Crystal record: CdHg3I2Br6 (Pmm2)

This crystal was modelled from CdHg3I8 (Pmm2; itself made from HgI2 by substitution) by replacing 75% of the I by Br in an ordered pattern.

Method
Structure relaxed by PBE+D3(BJ) in the program VASP. Also run on that structure: the hybrid HSE06@PBE (GPAW). Relaxed separately: the machine-learned potential MACE-MPA-0+D3(BJ).

Computing times, on virtual CPUs of a shared server
Method | k-points | One run
PBE+D3(BJ) (VASP) | 6×3×2 | not given
HSE06@PBE (GPAW) | 3×2×1 | 88 s on 4 CPUs
MACE-MPA-0+D3(BJ) | n/a | under 1 s on 1 CPU
One run is the wall time to compute the 12-atom cell from scratch, at fixed geometry with those k-points, plus any analysis of its bands, orbitals and charges, which differs between methods.

Spin-orbit coupling is left out of the properties listed below, though the crystal holds Hg and I. The formation energy's elemental references include the Br2 molecule and the I2 molecule.

Properties
Method | Band gap (eV) | Formation energy (eV/atom) | Volume per atom (Å³) | Harmonic-mean electron mass (m_e)
PBE+D3(BJ) | 1.22 | −0.698 | 35.18 | 0.235
HSE06@PBE | 2.17 | n/a | n/a | n/a
MACE-MPA-0+D3(BJ) | n/a | −0.768 | 35.28 | n/a

In PBE+D3(BJ) the gap is direct; the valence edge is mainly I p and Br p; the conduction edge is mainly Hg s and Br p. Local-orbital LDA in the program SIESTA disagrees on the volume per atom, giving 32.54 Å³.

Stability
At 0 K, MACE-MPA-0+D3(BJ) finds a vibration that is very soft or unstable. Its PBE+D3(BJ) energy of mixing from CdHg3I8 and CdHg3Br8 in the Pmm2 structure is −4 meV/atom.

Structure
The crystal is orthorhombic, Pmm2 (No. 25), with a = 4.247 Å, b = 8.457 Å, c = 11.753 Å. Its sites are Cd 1b (0, 1/2, 0.4952); Br 1c (1/2, 0, 0.1354), 2g (0, 0.250, 0.3597), 2g (0, 0.253, 0.8574), 1d (1/2, 1/2, 0.6295); I 1c (1/2, 0, 0.6559), 1d (1/2, 1/2, 0.1541); Hg 1a (0, 0, 0.5012), 2h (1/2, 0.252, 0.9973).